La2GeTe (R-3m)

This crystal was modelled from Y2GeTe (R-3m) by replacing Y by La.

Structure relaxed by r2SCAN in our DFT code. Relaxed separately: the hybrid HSE06 (our DFT code), PBEsol (our DFT code) and the machine-learned potential PET-OMat-S.

Computing times, on virtual CPUs of a shared Intel Xeon server
Method | k-points | One run
r2SCAN (our DFT code) | 10×10×10 | 2.4 min on 1 CPU
PBEsol (our DFT code) | 10×10×10 | 66 s on 1 CPU
r2SCAN-L (VASP) | 10×10×10 | not given
r2SCAN+SOC (our DFT code) | 10×10×10 | 98 s on 2 CPUs
HSE06 (our DFT code) | 8×8×8 | 76 s on 6 CPUs
PET-OMat-S | n/a | under 1 s on 1 CPU
One run is the wall time to compute the 4-atom cell from scratch, at fixed geometry with those k-points, plus any analysis of its bands, orbitals and charges, which differs between methods.

The Fermi velocity is from interpolated bands, which at times puts it 10 to 20% too low. HSE06 tends to make a metal's bands too wide and its moments too large, so a GGA is often nearer to measurement. The density of states is a broadened average over interpolated bands, and can be 20% or more from the value at the Fermi level itself.

{"space_group": "R-3m (No. 166, hexagonal axes)", "abc_angstrom": [4.506, 4.506, 22.555], "angles": [90, 90, 120], "sites": [["Ge", "3a", 0, 0, 0], ["La", "6c", 0, 0, 0.2589], ["Te", "3b", 0, 0, 0.5]]}

Property | r2SCAN | HSE06 | PBEsol | PET-OMat-S
Formation energy (eV/atom) | −1.502 | −1.482 | −1.259 | −1.278
Volume per atom (Å³) | 33.05 | 32.70 | 31.31 | 32.75
Bulk modulus (GPa) | n/a | 55 | 58 | 50
Density of states at E_F (states/eV per atom) | 0.16 | 0.11 | 0.29 | n/a
Shear modulus (GPa) | n/a | 34 | 31 | 28
Debye temperature from elasticity (K) | n/a | 244 | 233 | 223
Highest phonon at Γ (cm⁻¹) | n/a | 156 | 155 | 151
Mean Fermi velocity (10⁵ m/s) | 2.9 | n/a | 3.3 | n/a

It has no band gap in r2SCAN, and the states at the Fermi level are mainly Ge p and La d. It has none in HSE06 either.

At 0 K, PBEsol finds no imaginary vibration in a supercell of 256 atoms.